Crystal record: TaCu5 (P-62m)

This crystal was modelled from TaAu5 (P-62m) by replacing Au by Cu.

Method
Structure relaxed by r2SCAN in a DFT program. Relaxed separately: the hybrid HSE06.

Computing times, on virtual CPUs of a shared AMD EPYC server
Method | k-points | One run
r2SCAN | 9×9×8 | 54 s on 1 CPU
r2SCAN+SOC | 9×9×8 | 2.3 min on 1 CPU
HSE06 | 7×7×7 | 69 s on 4 CPUs
One run is the wall time to compute the 6-atom cell from scratch, at fixed geometry with those k-points, plus any analysis of its bands, orbitals and charges, which differs between methods.

The plasma energy is the unscreened one, from the bands' slopes on the Fermi surface, which was sampled on a fine grid of its own, and not on the k-mesh. It is not the plasmon's energy, which is shifted by transitions between bands. Among metals that have been measured, Drude fits to optical data mostly come within 10% of such values for simple and noble metals. They are up to about 40% lower for transition metals and their compounds, and lower still for strongly correlated ones. The mean over directions is a root mean square. Spin-orbit coupling can matter with Ta: in tests on metals with 5d elements, it lowered the plasma energy by 5% typically and 17% at most. The resistivity is only the part that phonons cause in a perfect, ordered crystal, by the Boltzmann equation with harmonic phonons and no thermal expansion. In tests, half of 74 compounds measured 1.1 to 2 times r2SCAN's value, or 1.2 to 2.1 times PBEsol's, in part from their defects. A quarter measured more, carbides often several times as much, and a few about a third less than was computed. Spin-orbit coupling is left out, and can matter with Ta: in tests with Ta, W, Re, Ir and Pt, leaving it out put the resistivity 4 to 36% low. The mean over directions is the inverse of the mean conductivity, and is near a polycrystal's value. HSE06 tends to make a metal's bands too wide and its moments too large, so a GGA is often nearer to measurement.

Structure
data_TaCu5
_symmetry_space_group_name_H-M 'P-62m'
_symmetry_Int_Tables_number 189
_cell_length_a 4.484
_cell_length_b 4.484
_cell_length_c 4.341
_cell_angle_alpha 90
_cell_angle_beta 90
_cell_angle_gamma 120
loop_
_atom_site_label
_atom_site_fract_x
_atom_site_fract_y
_atom_site_fract_z
Ta1 0 0 0
Cu1 0.3333 0.6667 0
Cu2 0 0.341 0.5

Properties
Property | Method and value
Formation energy (eV/atom) | r2SCAN gives 0.093, HSE06 gives 0.132
Volume per atom (Å³) | r2SCAN gives 12.59, HSE06 gives 12.93
Resistivity from phonons at 300 K (mean over directions), in μΩ cm | r2SCAN gives 13.4
Drude plasma energy (mean over directions), in eV | r2SCAN gives 4.32

It has no band gap in r2SCAN, and the states at the Fermi level are mainly Ta d and Cu d. It has none in HSE06 either.

Stability
At 0 K, r2SCAN finds no imaginary vibration in a supercell of 72 atoms. In r2SCAN it is unstable against its elements.